Relaxed structures: CdS

Biaxial strain was applied to CdS in the (111) plane. Positive strain is tensile. The atoms and the rest of the lattice relaxed, so that the only stress is the imposed one.

CdS (Fm-3m), relaxed in SCAN+rVV10 (VASP):
{"group": "Fm-3m", "cell": {"a": 5.439}, "sites": [["Cd", "4a", 0, 0, 0], ["S", "4b", 0, 0, 0.5]]}

CdS (Fm-3m), +1.2% biaxial strain in the (111) plane, relaxed in HSE06 (VASP):
{"group": "R-3m", "cell": {"a": 3.906, "c": 9.356}, "sites": [["Cd", "3a", 0, 0, 0], ["S", "3b", 0, 0, 0.5]]}

CdS (Fm-3m), +1.2% biaxial strain in the (111) plane, relaxed in PBEsol (ABINIT):
{"group": "R-3m", "cell": {"a": 3.864, "c": 9.247}, "sites": [["Cd", "3a", 0, 0, 0], ["S", "3b", 0, 0, 0.5]]}

CdS (Fm-3m), +1.2% biaxial strain in the (111) plane, relaxed in r2SCAN (VASP):
{"group": "R-3m", "cell": {"a": 3.907, "c": 9.357}, "sites": [["Cd", "3a", 0, 0, 0], ["S", "3b", 0, 0, 0.5]]}

CdS (Fm-3m), +1.2% biaxial strain in the (111) plane, relaxed in SCAN+rVV10 (VASP):
{"group": "R-3m", "cell": {"a": 3.892, "c": 9.297}, "sites": [["Cd", "3a", 0, 0, 0], ["S", "3b", 0, 0, 0.5]]}

CdS (Fm-3m), +1.2% biaxial strain in the (111) plane, relaxed in LDA (SIESTA):
{"group": "R-3m", "cell": {"a": 3.828, "c": 9.151}, "sites": [["Cd", "3a", 0, 0, 0], ["S", "3b", 0, 0, 0.5]]}

CdS (Fm-3m), +2.4% biaxial strain in the (111) plane, relaxed in HSE06 (VASP):
{"group": "R-3m", "cell": {"a": 3.953, "c": 9.258}, "sites": [["Cd", "3a", 0, 0, 0], ["S", "3b", 0, 0, 0.5]]}

CdS (Fm-3m), +2.4% biaxial strain in the (111) plane, relaxed in PBEsol (ABINIT):
{"group": "R-3m", "cell": {"a": 3.909, "c": 9.144}, "sites": [["Cd", "3a", 0, 0, 0], ["S", "3b", 0, 0, 0.5]]}

CdS (Fm-3m), +2.4% biaxial strain in the (111) plane, relaxed in r2SCAN (VASP):
{"group": "R-3m", "cell": {"a": 3.953, "c": 9.258}, "sites": [["Cd", "3a", 0, 0, 0], ["S", "3b", 0, 0, 0.5]]}

CdS (Fm-3m), +2.4% biaxial strain in the (111) plane, relaxed in SCAN+rVV10 (VASP):
{"group": "R-3m", "cell": {"a": 3.938, "c": 9.189}, "sites": [["Cd", "3a", 0, 0, 0], ["S", "3b", 0, 0, 0.5]]}

CdS (Fm-3m), +2.4% biaxial strain in the (111) plane, relaxed in LDA (SIESTA):
{"group": "R-3m", "cell": {"a": 3.874, "c": 9.039}, "sites": [["Cd", "3a", 0, 0, 0], ["S", "3b", 0, 0, 0.5]]}

CdS (Fm-3m), +3.6% biaxial strain in the (111) plane, relaxed in HSE06 (VASP):
{"group": "R-3m", "cell": {"a": 3.999, "c": 9.162}, "sites": [["Cd", "3a", 0, 0, 0], ["S", "3b", 0, 0, 0.5]]}

CdS (Fm-3m), +3.6% biaxial strain in the (111) plane, relaxed in PBEsol (ABINIT):
{"group": "R-3m", "cell": {"a": 3.955, "c": 9.042}, "sites": [["Cd", "3a", 0, 0, 0], ["S", "3b", 0, 0, 0.5]]}

CdS (Fm-3m), +3.6% biaxial strain in the (111) plane, relaxed in r2SCAN (VASP):
{"group": "R-3m", "cell": {"a": 4.0, "c": 9.16}, "sites": [["Cd", "3a", 0, 0, 0], ["S", "3b", 0, 0, 0.5]]}

CdS (Fm-3m), +3.6% biaxial strain in the (111) plane, relaxed in SCAN+rVV10 (VASP):
{"group": "R-3m", "cell": {"a": 3.984, "c": 9.092}, "sites": [["Cd", "3a", 0, 0, 0], ["S", "3b", 0, 0, 0.5]]}

CdS (Fm-3m), +3.6% biaxial strain in the (111) plane, relaxed in LDA (SIESTA):
{"group": "R-3m", "cell": {"a": 3.919, "c": 8.923}, "sites": [["Cd", "3a", 0, 0, 0], ["S", "3b", 0, 0, 0.5]]}

CdS (Fm-3m), +3.6% biaxial strain in the (111) plane, other dimensions held, relaxed in HSE06 (VASP):
{"group": "R-3m", "cell": {"a": 3.999, "c": 9.455}, "sites": [["Cd", "3a", 0, 0, 0], ["S", "3b", 0, 0, 0.5]]}

CdS (Fm-3m), +3.6% biaxial strain in the (111) plane, other dimensions held, relaxed in PBEsol (ABINIT):
{"group": "R-3m", "cell": {"a": 3.955, "c": 9.352}, "sites": [["Cd", "3a", 0, 0, 0], ["S", "3b", 0, 0, 0.5]]}

CdS (Fm-3m), +3.6% biaxial strain in the (111) plane, other dimensions held, relaxed in r2SCAN (VASP):
{"group": "R-3m", "cell": {"a": 4.0, "c": 9.456}, "sites": [["Cd", "3a", 0, 0, 0], ["S", "3b", 0, 0, 0.5]]}

CdS (Fm-3m), +3.6% biaxial strain in the (111) plane, other dimensions held, relaxed in SCAN+rVV10 (VASP):
{"group": "R-3m", "cell": {"a": 3.984, "c": 9.421}, "sites": [["Cd", "3a", 0, 0, 0], ["S", "3b", 0, 0, 0.5]]}

CdS (Fm-3m), +3.6% biaxial strain in the (111) plane, other dimensions held, relaxed in LDA (SIESTA):
{"group": "R-3m", "cell": {"a": 3.919, "c": 9.267}, "sites": [["Cd", "3a", 0, 0, 0], ["S", "3b", 0, 0, 0.5]]}
